Relaxed structures: AlN

One point defect at a time was put into AlN: N vacancy; Al vacancy. The perfect cell has 36 atoms. Its lattice was held, and the atoms relaxed.

A neutral N vacancy in AlN (P63mc), 36-atom cell, spin-polarized, relaxed in r2SCAN (VASP):
{"group": "R3m", "cell": {"a": 9.315, "c": 14.926}, "sites": [["Al", "3a", 0, 0, 0.0606], ["Al", "3a", 0, 0, 0.3901], ["Al", "3a", 0, 0, 0.7249], ["Al", "9b", 0.2155, 0.1078, 0.886], ["Al", "9b", 0.2216, 0.1108, 0.5565], ["Al", "9b", 0.2216, 0.4432, 0.8903], ["Al", "18c", 0.0006, 0.332, 0.0555], ["N", "3a", 0, 0, 0.2626], ["N", "3a", 0, 0, 0.5959], ["N", "9b", 0.2205, 0.4409, 0.4255], ["N", "9b", 0.2214, 0.4428, 0.764], ["N", "9b", 0.222, 0.444, 0.0958], ["N", "18c", 0.0035, 0.3363, 0.5951]]}

A neutral Al vacancy in AlN (P63mc), 36-atom cell, spin-polarized, relaxed in r2SCAN (VASP):
{"group": "R3m", "cell": {"a": 9.315, "c": 14.926}, "sites": [["Al", "3a", 0, 0, 0.3896], ["Al", "3a", 0, 0, 0.7241], ["Al", "9b", 0.2205, 0.4409, 0.5566], ["Al", "9b", 0.2205, 0.1102, 0.2229], ["Al", "9b", 0.2219, 0.111, 0.5562], ["Al", "18c", 0.0031, 0.336, 0.0547], ["N", "3a", 0, 0, 0.2624], ["N", "3a", 0, 0, 0.5961], ["N", "3a", 0, 0, 0.9154], ["N", "9b", 0.2113, 0.4227, 0.7652], ["N", "9b", 0.221, 0.1105, 0.4289], ["N", "9b", 0.2213, 0.4427, 0.4287], ["N", "18c", 0.0005, 0.3346, 0.9288]]}
